Computed properties of Cu2MoWO7 (P-1)

Cu2MoWO7 was modelled from Ag2Mo2O7 (P-1) by replacing Ag by Cu, then replacing 50% of the Mo by W in an ordered pattern.

Method
Our DFT code relaxed the cell in r2SCAN, with our DFT code's soft PAW datasets, plane waves to 500 eV, Gaussian smearing of 0.02 eV. That geometry also served for the hybrid HSE06 (VASP). A copy was also relaxed with PBEsol (our DFT code).

Computing times, on virtual CPUs of a shared AMD EPYC server
Method | k-points | One run
r2SCAN (our DFT code) | 4×4×4 | 2.2 min on 1 CPU
r2SCAN (GPAW) | 4×4×4 | not given
PBEsol (our DFT code) | 4×4×4 | 79 s on 1 CPU
r2SCAN+rVV10 (our DFT code) | 4×4×4 | 36 s on 2 CPUs
CAM-B3LYP (VASP) | 2×2×2 | not given
HSE06 (VASP) | 2×2×2 | not given
One run is the wall time to compute the 22-atom cell from scratch, at fixed geometry with those k-points, plus any analysis of its bands, orbitals and charges, which differs between methods.

Spin-orbit coupling is left out of the properties listed below, though the crystal holds W.

Properties
Method | Band gap (eV) | Formation energy (eV/atom) | Volume per atom (Å³) | Bulk modulus (GPa)
r2SCAN | 0.50 | −1.701 | 12.16 | n/a
HSE06 | 1.22 | n/a | n/a | n/a
PBEsol | 0.43 | −1.584 | 12.02 | 76

In r2SCAN the gap is indirect; the valence edge is mainly Cu d. CAM-B3LYP typically makes a semiconductor's gap 2.5 eV too wide. The hybrid CAM-B3LYP in the program VASP disagrees on the band gap, giving 3.89 eV.

Stability
At 0 K, PBEsol finds no imaginary vibration at the zone centre. Its r2SCAN energy of mixing from Cu2Mo2O7 and Cu2W2O7 in the P-1 structure is −3 meV/atom.

Structure
Triclinic, P-1 (No. 2), with a = 6.055 Å, b = 7.090 Å, c = 7.210 Å, α = 117.2°, β = 100.9°, γ = 92.3°
O 2i (0.110, 0.904, 0.345), 2i (0.045, 0.714, 0.601), 2i (0.721, 0.311, 0.020), 2i (0.292, 0.523, 0.261), 2i (0.321, 0.258, 0.723), 2i (0.226, 0.078, 0.984), 2i (0.534, 0.088, 0.371)
Mo 2i (0.832, 0.010, 0.285)
W 2i (0.366, 0.762, 0.252)
Cu 2i (0.395, 0.301, 0.308), 2i (0.171, 0.486, 0.675)